Computed properties of Hf2Zr2Pt3Au (I4mm)

This crystal was modelled from HfZrAu2 (P4mm) by replacing 75% of the Au by Pt in an ordered pattern.

Method
We optimised the atoms and lattice with plane-wave r2SCAN, keeping the symmetry. For comparison we relaxed it with PBEsol and the machine-learned potential PET-OMat-S.

Computing times, on virtual CPUs of a shared AMD EPYC server
Method | k-points | One run
r2SCAN | 8×8×8 | 2 min on 1 CPU
PBEsol | 8×8×8 | 82 s on 1 CPU
r2SCAN+SOC | 8×8×8 | 3.7 min on 2 CPUs
PET-OMat-S | n/a | under 1 s on 1 CPU
One run is the wall time to compute the 8-atom cell from scratch, at fixed geometry with those k-points, plus any analysis of its bands, orbitals and charges, which differs between methods.

The density of states is a broadened average over interpolated bands, and can be 20% or more from the value at the Fermi level itself.

Properties
Formation energy (eV/atom): r2SCAN gives −0.838, PBEsol gives −0.779, PET-OMat-S gives −0.784
Volume per atom (Å³): r2SCAN gives 19.03, PBEsol gives 18.45, PET-OMat-S gives 19.26
Bulk modulus (GPa): r2SCAN gives 135, PBEsol gives 152, PET-OMat-S gives 121
Density of states within 0.4 eV of E_F (states/eV per atom): r2SCAN gives 0.80, PBEsol gives 0.84
Shear modulus (GPa): r2SCAN gives 56, PBEsol gives 62, PET-OMat-S gives 49
Debye temperature from elasticity (K): r2SCAN gives 247, PBEsol gives 257, PET-OMat-S gives 230

It has no band gap in r2SCAN.

Stability
At 0 K, PBEsol finds no imaginary vibration at the zone centre. Its r2SCAN energy of mixing from HfZrAu2 and HfZrPt2 in the P4mm structure is +18 meV/atom.

Structure
The crystal is tetragonal (I4mm). Its primitive cell in fractional coordinates:
a, b, c = 4.975, 4.975, 7.085 Å; α, β, γ = 110.55°, 110.55°, 90°
Zr 0.1593 0.6593 0.3187
Zr 0.6537 0.1537 0.3075
Hf 0.9936 0.9936 0.9872
Hf 0.4936 0.4936 0.9872
Pt 0.2546 0.2546 0.5092
Pt 0.7546 0.7546 0.5092
Pt 0.4 0.9 0.8001
Au 0.8898 0.3898 0.7795